Orthorhombic TiWAsP from first principles

The starting structure is that of NbAs (I4_1md), with half of the As replaced by P and Nb replaced by equal parts of Ti and W in one ordered arrangement.

The geometry is from PBEsol (Quantum ESPRESSO, 50 Ry cutoff) under symmetry constraints. Values from the machine-learned potential PET-OMAD-S follow a separate relaxation.

Computing times, on virtual CPUs of a shared server
Method | k-points | One run
PBEsol (Quantum ESPRESSO) | 11×11×11 | 62 s on 8 CPUs
PET-OMAD-S | n/a | under 1 s on 1 CPU
One run is the wall time to compute the 4-atom cell from scratch, at fixed geometry with those k-points, plus any analysis of its bands, orbitals and charges, which differs between methods.

The density of states is a broadened average over interpolated bands, and can be 20% or more from the value at the Fermi level itself. The formation energy's elemental references include orthorhombic P. The Fermi velocity is from interpolated bands, which at times puts it 10 to 20% too low.

data_TiWAsP
_symmetry_space_group_name_H-M 'Imm2'
_symmetry_Int_Tables_number 44
_cell_length_a 3.266
_cell_length_b 3.302
_cell_length_c 11.26
_cell_angle_alpha 90
_cell_angle_beta 90
_cell_angle_gamma 90
loop_
_atom_site_label
_atom_site_fract_x
_atom_site_fract_y
_atom_site_fract_z
P1 0 0 0.085
Ti1 0 0.5 0.2468
As1 0.5 0 0.331
W1 0 0 0.5032

Formation energy (eV/atom): PBEsol gives −0.706, PET-OMAD-S gives −0.716
Volume per atom (Å³): PBEsol gives 15.18, PET-OMAD-S gives 15.18
Bulk modulus (GPa): PET-OMAD-S gives 179
Density of states at E_F (states/eV per atom): PBEsol gives 0.26
Mean Fermi velocity (10⁵ m/s): PBEsol gives 2.9

It has no band gap in PBEsol, and the states at the Fermi level are mainly W d and Ti d.

At 0 K, PET-OMAD-S finds no imaginary vibration in a supercell of 16 atoms.